Relaxed structures: CaB3C3

One point defect at a time was put into CaB3C3: B vacancy; H interstitial. The perfect cell has 28 atoms. Its lattice was held, and the atoms relaxed.

A neutral B vacancy in CaB3C3 (R3m), 28-atom cell, relaxed in PBEsol:
27
Lattice="-6.5213 0 0 3.2607 -5.6476 0 3.2607 -1.8825 7.5384" pbc="T T T"
C -1.388 -3.006 0.455
C 1.388 -3.006 0.455
C 0 -5.141 1.098
B 0 -2.552 1.136
B -1.408 -4.346 1.28
B 1.408 -4.346 1.28
C -2.514 -4.925 2.207
C 2.514 -4.925 2.207
Ca -3.261 -2.301 2.276
C 0 -1.697 2.355
B 2.214 -6.307 3.024
B 4.308 -6.307 3.024
Ca 0 -4.13 3.695
C -4.632 -1.07 4.199
C -1.889 -1.07 4.199
B 0 -6.29 4.946
C 3.261 -3.12 5.137
B -1.911 -2.373 5.126
B 1.911 -2.373 5.126
Ca 3.261 -5.702 5.802
C 0 -5.349 6.118
C -0.844 -2.857 6.208
C 0.844 -2.857 6.208
B -1.025 -4.38 6.853
B 1.025 -4.38 6.853
B 0 -2.214 7.396
Ca 3.261 -2.186 7.49

A neutral H interstitial in CaB3C3 (R3m), 28-atom cell, relaxed in PBEsol:
29
Lattice="-6.5213 0 0 3.2607 -5.6476 0 3.2607 -1.8825 7.5384" pbc="T T T"
Ca 3.261 -5.595 0.202
C 0 -5.275 0.524
C -1.365 -3.132 0.604
C 1.365 -3.132 0.604
B 0 -2.566 1.216
B -1.158 -4.528 1.324
B 1.158 -4.528 1.324
Ca -3.261 -1.651 2.021
C 0 -1.658 2.391
C -1.962 -4.979 2.51
C 1.962 -4.979 2.51
B 3.261 -4.282 3.09
B 2.204 -6.403 3.209
B 4.317 -6.403 3.209
Ca 0 -3.773 3.952
H 3.261 -6.232 4.194
C -3.261 -3.305 4.255
C -1.962 -1.277 4.346
C 1.962 -1.277 4.346
B 0 -6.305 5.023
B -2.088 -2.634 5.1
B 2.088 -2.634 5.1
Ca 3.261 -5.126 5.973
C 0 -5.397 6.197
C -1.311 -3.128 6.266
C 1.311 -3.128 6.266
B 0 -2.448 6.875
B -1.068 -4.52 6.99
B 1.068 -4.52 6.99
